Relaxed structures: RhGe

Films of RhGe with (001) faces were cut to different thicknesses. Each has the bulk's composition, and bare surfaces. The in-plane lattice was held at the bulk's, and all atoms relaxed.

RhGe (P213), relaxed in PBEsol:
{"group": "P2_13", "cell": {"a": 4.844}, "sites": [["Ge", "4a", 0.0883, 0.5883, 0.9117], ["Rh", "4a", 0.1188, 0.1188, 0.1188]]}

The (001) surface of RhGe (P213), 4.8 Å film, relaxed in PBEsol:
8
Lattice="4.8442 0 0 0 4.8442 0 0 0 16.5734" pbc="T T F"
Ge 0.689 0.851 6.762
Rh 3.147 1.603 6.873
Ge 3.214 4.013 7.356
Rh 0.811 3.221 7.526
Rh 1.611 0.799 9.048
Ge 4.052 1.591 9.218
Rh 4.119 4.025 9.7
Ge 1.733 3.273 9.811

The (001) surface of RhGe (P213), 4.8 Å film, relaxed in r2SCAN:
8
Lattice="4.9057 0 0 0 4.9057 0 0 0 16.5734" pbc="T T F"
Ge 0.692 0.904 6.803
Rh 3.187 1.58 6.901
Ge 3.302 4.022 7.336
Rh 0.879 3.305 7.483
Rh 1.574 0.852 9.09
Ge 4.057 1.57 9.237
Rh 4.172 4.033 9.673
Ge 1.761 3.357 9.771

The (001) surface of RhGe (P213), 7.3 Å film, relaxed in PBEsol:
12
Lattice="4.8442 0 0 0 4.8442 0 0 0 18.9955" pbc="T T F"
Ge 0.706 0.846 6.735
Rh 3.146 1.651 6.844
Ge 3.187 4.054 7.368
Rh 0.727 3.206 7.626
Rh 1.656 0.709 9.072
Ge 4.106 1.643 9.097
Ge 1.684 3.201 9.899
Rh 4.079 4.135 9.923
Rh 3.15 1.638 11.369
Ge 0.765 0.79 11.628
Rh 0.724 3.193 12.152
Ge 3.128 3.998 12.261

The (001) surface of RhGe (P213), 7.3 Å film, relaxed in r2SCAN:
12
Lattice="4.9057 0 0 0 4.9057 0 0 0 18.9955" pbc="T T F"
Ge 0.714 0.861 6.774
Rh 3.198 1.639 6.869
Ge 3.234 4.073 7.365
Rh 0.752 3.249 7.624
Rh 1.648 0.733 9.1
Ge 4.156 1.65 9.108
Ge 1.703 3.256 9.887
Rh 4.101 4.173 9.895
Rh 3.204 1.657 11.372
Ge 0.781 0.833 11.631
Rh 0.745 3.267 12.126
Ge 3.167 4.045 12.221

The (001) surface of RhGe (P213), 9.7 Å film, relaxed in PBEsol:
16
Lattice="4.8442 0 0 0 4.8442 0 0 0 21.4176" pbc="T T F"
Ge 0.666 0.831 6.728
Rh 3.098 1.643 6.839
Ge 3.141 4.042 7.376
Rh 0.666 3.175 7.666
Rh 1.662 0.695 9.061
Ge 4.06 1.64 9.091
Ge 1.651 3.196 9.927
Rh 4.111 4.155 10.004
Rh 3.156 1.733 11.414
Ge 0.771 0.774 11.491
Ge 3.207 4.062 12.327
Rh 0.76 3.117 12.357
Rh 1.756 0.753 13.752
Ge 4.125 1.619 14.041
Rh 4.169 4.065 14.579
Ge 1.756 3.254 14.689

The (001) surface of RhGe (P213), 9.7 Å film, relaxed in r2SCAN:
16
Lattice="4.9057 0 0 0 4.9057 0 0 0 21.4176" pbc="T T F"
Ge 0.677 0.852 6.759
Rh 3.146 1.649 6.863
Ge 3.19 4.076 7.387
Rh 0.673 3.206 7.686
Rh 1.678 0.705 9.072
Ge 4.108 1.656 9.101
Ge 1.672 3.256 9.929
Rh 4.16 4.224 10.01
Rh 3.198 1.771 11.408
Ge 0.781 0.803 11.488
Rh 0.775 3.158 12.346
Ge 3.25 4.108 12.316
Rh 1.78 0.753 13.732
Ge 4.169 1.623 14.03
Rh 4.213 4.102 14.555
Ge 1.776 3.304 14.659

The (001) surface of RhGe (P213), 12.1 Å film, relaxed in PBEsol:
20
Lattice="4.8442 0 0 0 4.8442 0 0 0 23.8397" pbc="T T F"
Ge 0.686 0.833 6.74
Rh 3.121 1.638 6.842
Ge 3.161 4.036 7.373
Rh 0.684 3.176 7.672
Rh 1.693 0.69 9.062
Ge 4.084 1.64 9.099
Ge 1.676 3.198 9.938
Rh 4.156 4.166 10.04
Rh 3.15 1.744 11.421
Ge 0.806 0.77 11.489
Rh 0.728 3.1 12.419
Ge 3.228 4.074 12.35
Rh 1.734 0.679 13.8
Ge 4.098 1.646 13.902
Ge 1.662 3.204 14.741
Rh 4.115 4.155 14.777
Rh 3.106 1.668 16.167
Ge 0.739 0.808 16.466
Rh 0.699 3.206 16.998
Ge 3.109 4.011 17.1

The (001) surface of RhGe (P213), 12.1 Å film, relaxed in r2SCAN:
20
Lattice="4.9057 0 0 0 4.9057 0 0 0 23.8397" pbc="T T F"
Ge 0.696 0.851 6.742
Rh 3.166 1.644 6.852
Ge 3.201 4.068 7.36
Rh 0.667 3.194 7.688
Rh 1.723 0.66 9.038
Ge 4.136 1.639 9.092
Ge 1.677 3.247 9.93
Rh 4.259 4.26 10.089
Rh 3.149 1.831 11.363
Ge 0.838 0.791 11.487
Ge 3.291 4.114 12.353
Rh 0.696 3.075 12.477
Rh 1.806 0.646 13.75
Ge 4.13 1.658 13.909
Ge 1.683 3.267 14.747
Rh 4.176 4.246 14.802
Rh 3.12 1.712 16.151
Ge 0.748 0.838 16.479
Rh 0.713 3.262 16.988
Ge 3.149 4.055 17.097
